NaPbSb (P4/nmm)

This crystal was derived from NaMgSb (P4/nmm) by replacing Mg by Pb.

We optimised the atoms and lattice with plane-wave r2SCAN in VASP, keeping the symmetry. For comparison we relaxed it with PBEsol (VASP) and the machine-learned potential PET-OMat-S.

Computing times, on virtual CPUs of a shared Intel Xeon server
Method | k-points | One run
r2SCAN (VASP) | 8×8×5 | not given
r2SCAN (GPAW) | 8×8×5 | 2 min on 8 CPUs
PBEsol (VASP) | 8×8×5 | not given
r2SCAN+rVV10 (VASP) | 8×8×5 | not given
HSE06 (VASP) | 5×5×3 | not given
PET-OMat-S | n/a | under 1 s on 1 CPU
One run is the wall time to compute the 6-atom cell from scratch, at fixed geometry with those k-points, plus any analysis of its bands, orbitals and charges, which differs between methods.

The density of states is a broadened average over interpolated bands, and can be 20% or more from the value at the Fermi level itself.

Property | r2SCAN | PBEsol | PET-OMat-S
Formation energy (eV/atom) | −0.223 | −0.132 | −0.171
Volume per atom (Å³) | 34.20 | 33.03 | 34.63
Bulk modulus (GPa) | n/a | 22 | 21
Density of states at E_F (states/eV per atom) | 0.15 | 0.20 | n/a
Shear modulus (GPa) | n/a | 2 | 3
Highest phonon at Γ (cm⁻¹) | n/a | 143 | 142

It has no band gap in r2SCAN.

At 0 K, PBEsol finds no imaginary vibration at the zone centre, though PET-OMat-S finds a vibration that is very soft or unstable.

{"space_group": "P4/nmm (No. 129, origin choice 1)", "abc_angstrom": [5.088, 5.088, 7.926], "angles": [90, 90, 90], "sites": [["Na", "2c", 0.5, 0, 0.3535], ["Pb", "2a", 0, 0, 0], ["Sb", "2c", 0, 0.5, 0.2496]]}